Orthorhombic W3MoGeSi7 from first principles

The starting structure is that of WSi2 (I4/mmm), with 1/8 of the Si replaced by Ge and 1/4 of the W replaced by Mo in one ordered arrangement.

Structure relaxed by PBEsol in the program GPAW. Relaxed separately: the machine-learned potential PET-OMat-S.

Computing times, on virtual CPUs of a shared server
Method | k-points | One run
PBEsol (GPAW) | 7×7×7 | 3.5 min on 4 CPUs
PET-OMat-S | n/a | under 1 s on 1 CPU
One run is the wall time to compute the 12-atom cell from scratch, at fixed geometry with those k-points, plus any analysis of its bands, orbitals and charges, which differs between methods.

The density of states is a broadened average over interpolated bands, and can be 20% or more from the value at the Fermi level itself. The k-mesh alone can make changes of about 3% in the density of states, so its trend here is hardly resolved.

The crystal is orthorhombic, Imm2 (No. 44), with a = 4.551 Å, b = 9.104 Å, c = 7.867 Å. Its sites are Si 2a (0, 0, 0.662), 2a (0, 0, 0.335), 2b (1/2, 0, 0.168), 4d (0, 0.248, 0.164), 4d (0, 0.250, 0.835); Ge 2b (0, 1/2, 0.333); Mo 2b (1/2, 0, 0.497); W 2a (0, 0, 0.002), 4d (0, 0.248, 0.502).

Property | PBEsol | PET-OMat-S
Formation energy (eV/atom) | −0.422 | −0.308
Volume per atom (Å³) | 13.58 | 13.86
Bulk modulus (GPa) | n/a | 205
Density of states within 0.4 eV of E_F (states/eV per atom) | 0.14 | n/a

It has no band gap in PBEsol, and the states at the Fermi level are mainly W d and Mo d.

At 0 K, PET-OMat-S finds no imaginary vibration at the zone centre.